Ga3Al3As5P (Cm)

This crystal was modelled from GaAlAs2 (Cm; itself made from GaAs by substitution) by replacing 16.7% of the As by P in an ordered pattern.

VASP relaxed the cell in PBEsol, with PBE PAW potentials (Al, P, Ga_d, As), a 450 eV cutoff, Gaussian smearing of 0.02 eV. That geometry also served for the hybrid PBE0@PBE (GPAW) and r2SCAN (GPAW). A copy was also relaxed with the machine-learned potential SevenNet-l3i5.

Computing times, on virtual CPUs of a shared server
Method | k-points | One run
PBEsol (VASP) | 6×3×6 | not given
r2SCAN (GPAW) | 6×3×6 | 8.2 min on 4 CPUs
PBE0@PBE (GPAW) | 3×2×3 | 2.5 min on 2 CPUs
SevenNet-l3i5 | n/a | under 1 s on 1 CPU
One run is the wall time to compute the 12-atom cell from scratch, at fixed geometry with those k-points, plus any analysis of its bands, orbitals and charges, which differs between methods.

The formation energy's elemental references include orthorhombic P.

Monoclinic, Cm (No. 8), with a = 17.338 Å, b = 3.988 Å, c = 7.977 Å, β = 103.3°
Al 2a (0.9988, 0, 0.001), 2a (0.0010, 0, 0.499), 2a (0.6685, 0, 0.841)
Ga 2a (0.3336, 0, 0.666), 2a (0.3288, 0, 0.165), 2a (0.6693, 0, 0.328)
P 2a (0.7501, 0, 0.126)
As 2a (0.7499, 0, 0.625), 2a (0.0837, 0, 0.794), 2a (0.0852, 0, 0.290), 2a (0.4163, 0, 0.455), 2a (0.4147, 0, 0.960)

Property | Method and value
Band gap (eV) | PBEsol gives 1.21, PBE0@PBE gives 2.68, r2SCAN gives 1.75
Formation energy (eV/atom) | PBEsol gives −0.383, SevenNet-l3i5 gives −0.442
Volume per atom (Å³) | PBEsol gives 22.36, SevenNet-l3i5 gives 23.14
Bulk modulus (GPa) | SevenNet-l3i5 gives 65
Harmonic-mean electron mass (m_e) | PBEsol gives 0.084
Harmonic-mean hole mass (m_e) | PBEsol gives 0.17

In PBEsol the gap is direct; the valence edge is mainly As p; the conduction edge is mainly Ga s and As s.

At 0 K, SevenNet-l3i5 finds no imaginary vibration in a supercell of 24 atoms. Its PBEsol energy of mixing from GaAlAs2 and GaAlP2 in the P1 structure is +6 meV/atom.